Relaxed structures: Zr2InC

In Zr2InC, one In atom in 7 was replaced by Mg, Ag or Sn. All runs used one cell of 28 atoms, in which the atoms and the lattice relaxed.

Zr2InC (R-3m), relaxed in PBEsol:
{"group": "R-3m", "cell": {"a": 3.329, "c": 22.349}, "sites": [["C", "3b", 0, 0, 0.5], ["In", "3a", 0, 0, 0], ["Zr", "6c", 0, 0, 0.2218]]}

Zr2InC (R-3m), relaxed in HSE06:
{"group": "R-3m", "cell": {"a": 3.348, "c": 22.512}, "sites": [["C", "3b", 0, 0, 0.5], ["In", "3a", 0, 0, 0], ["Zr", "6c", 0, 0, 0.2213]]}

Zr2InC (R-3m), relaxed in HISS:
{"group": "R-3m", "cell": {"a": 3.344, "c": 22.451}, "sites": [["C", "3b", 0, 0, 0.5], ["In", "3a", 0, 0, 0], ["Zr", "6c", 0, 0, 0.2214]]}

Mg substituting for In in Zr2InC (R-3m), 1 in 7, relaxed in r2SCAN:
{"group": "R-3", "cell": {"a": 8.876, "c": 22.658}, "sites": [["C", "3b", 0, 0, 0.5], ["C", "18f", 0.0478, 0.8093, 0.1674], ["In", "18f", 0.0496, 0.8083, 0.6664], ["Mg", "3a", 0, 0, 0], ["Zr", "6c", 0, 0, 0.2224], ["Zr", "18f", 0.0458, 0.808, 0.4449], ["Zr", "18f", 0.0474, 0.8097, 0.8875]]}

Mg substituting for In in Zr2InC (R-3m), 1 in 7, relaxed in PBEsol:
{"group": "R-3", "cell": {"a": 8.791, "c": 22.476}, "sites": [["C", "3b", 0, 0, 0.5], ["C", "18f", 0.0477, 0.8094, 0.1673], ["In", "18f", 0.0491, 0.8086, 0.6665], ["Mg", "3a", 0, 0, 0], ["Zr", "6c", 0, 0, 0.2224], ["Zr", "18f", 0.0458, 0.8081, 0.4448], ["Zr", "18f", 0.0473, 0.8091, 0.8876]]}

Mg substituting for In in Zr2InC (R-3m), 1 in 7, relaxed in HSE06:
{"group": "R-3", "cell": {"a": 8.84, "c": 22.658}, "sites": [["C", "3b", 0, 0, 0.5], ["C", "18f", 0.0478, 0.2384, 0.1674], ["In", "18f", 0.0488, 0.2399, 0.6664], ["Mg", "3a", 0, 0, 0], ["Zr", "6c", 0, 0, 0.222], ["Zr", "18f", 0.0457, 0.2379, 0.4453], ["Zr", "18f", 0.0474, 0.2374, 0.8872]]}

Mg substituting for In in Zr2InC (R-3m), 1 in 7, relaxed in HISS:
{"group": "R-3", "cell": {"a": 8.828, "c": 22.604}, "sites": [["C", "3b", 0, 0, 0.5], ["C", "18f", 0.0478, 0.8094, 0.1674], ["In", "18f", 0.0486, 0.809, 0.6664], ["Mg", "3a", 0, 0, 0], ["Zr", "6c", 0, 0, 0.2221], ["Zr", "18f", 0.0457, 0.8077, 0.4452], ["Zr", "18f", 0.0474, 0.8101, 0.8873]]}

Ag substituting for In in Zr2InC (R-3m), 1 in 7, relaxed in r2SCAN:
{"group": "R-3", "cell": {"a": 8.866, "c": 22.507}, "sites": [["Ag", "3a", 0, 0, 0], ["C", "3b", 0, 0, 0.5], ["C", "18f", 0.0467, 0.2385, 0.1672], ["In", "18f", 0.0546, 0.2479, 0.6666], ["Zr", "6c", 0, 0, 0.2227], ["Zr", "18f", 0.047, 0.2365, 0.8882], ["Zr", "18f", 0.0475, 0.2378, 0.4447]]}

Ag substituting for In in Zr2InC (R-3m), 1 in 7, relaxed in PBEsol:
{"group": "R-3", "cell": {"a": 8.778, "c": 22.325}, "sites": [["Ag", "3a", 0, 0, 0], ["C", "3b", 0, 0, 0.5], ["C", "18f", 0.0467, 0.2384, 0.167], ["In", "18f", 0.0543, 0.2475, 0.6666], ["Zr", "6c", 0, 0, 0.2228], ["Zr", "18f", 0.0469, 0.2367, 0.8884], ["Zr", "18f", 0.0477, 0.2379, 0.4446]]}

Ag substituting for In in Zr2InC (R-3m), 1 in 7, relaxed in HSE06:
{"group": "R-3", "cell": {"a": 8.828, "c": 22.538}, "sites": [["Ag", "3a", 0, 0, 0], ["C", "3b", 0, 0, 0.5], ["C", "18f", 0.0468, 0.8084, 0.1671], ["In", "18f", 0.0541, 0.8069, 0.6666], ["Zr", "6c", 0, 0, 0.2221], ["Zr", "18f", 0.047, 0.8103, 0.8878], ["Zr", "18f", 0.0473, 0.8095, 0.4451]]}

Ag substituting for In in Zr2InC (R-3m), 1 in 7, relaxed in HISS:
{"group": "R-3", "cell": {"a": 8.816, "c": 22.493}, "sites": [["Ag", "3a", 0, 0, 0], ["C", "3b", 0, 0, 0.5], ["C", "18f", 0.0468, 0.2384, 0.1672], ["In", "18f", 0.0541, 0.2474, 0.6665], ["Zr", "6c", 0, 0, 0.2222], ["Zr", "18f", 0.047, 0.2365, 0.8879], ["Zr", "18f", 0.0473, 0.2378, 0.4451]]}

Sn substituting for In in Zr2InC (R-3m), 1 in 7, relaxed in r2SCAN:
{"group": "R-3", "cell": {"a": 8.903, "c": 22.427}, "sites": [["C", "3b", 0, 0, 0.5], ["C", "18f", 0.0472, 0.8094, 0.1663], ["In", "18f", 0.0466, 0.8104, 0.6667], ["Sn", "3a", 0, 0, 0], ["Zr", "6c", 0, 0, 0.2215], ["Zr", "18f", 0.0476, 0.8088, 0.8888], ["Zr", "18f", 0.0486, 0.8104, 0.4449]]}

Sn substituting for In in Zr2InC (R-3m), 1 in 7, relaxed in PBEsol:
{"group": "R-3", "cell": {"a": 8.815, "c": 22.267}, "sites": [["C", "3b", 0, 0, 0.5], ["C", "18f", 0.0473, 0.8094, 0.1664], ["In", "18f", 0.047, 0.8103, 0.6667], ["Sn", "3a", 0, 0, 0], ["Zr", "6c", 0, 0, 0.2217], ["Zr", "18f", 0.0476, 0.8089, 0.8888], ["Zr", "18f", 0.0485, 0.8103, 0.4448]]}

Sn substituting for In in Zr2InC (R-3m), 1 in 7, relaxed in HSE06:
{"group": "R-3", "cell": {"a": 8.865, "c": 22.42}, "sites": [["C", "3b", 0, 0, 0.5], ["C", "18f", 0.0473, 0.8094, 0.1663], ["In", "18f", 0.047, 0.8103, 0.6667], ["Sn", "3a", 0, 0, 0], ["Zr", "6c", 0, 0, 0.2212], ["Zr", "18f", 0.0476, 0.8088, 0.8884], ["Zr", "18f", 0.0486, 0.8104, 0.4453]]}

Sn substituting for In in Zr2InC (R-3m), 1 in 7, relaxed in HISS:
{"group": "R-3", "cell": {"a": 8.852, "c": 22.356}, "sites": [["C", "3b", 0, 0, 0.5], ["C", "18f", 0.0473, 0.2378, 0.1663], ["In", "18f", 0.0468, 0.2364, 0.6667], ["Sn", "3a", 0, 0, 0], ["Zr", "6c", 0, 0, 0.2212], ["Zr", "18f", 0.0476, 0.2389, 0.8885], ["Zr", "18f", 0.0485, 0.2382, 0.4452]]}
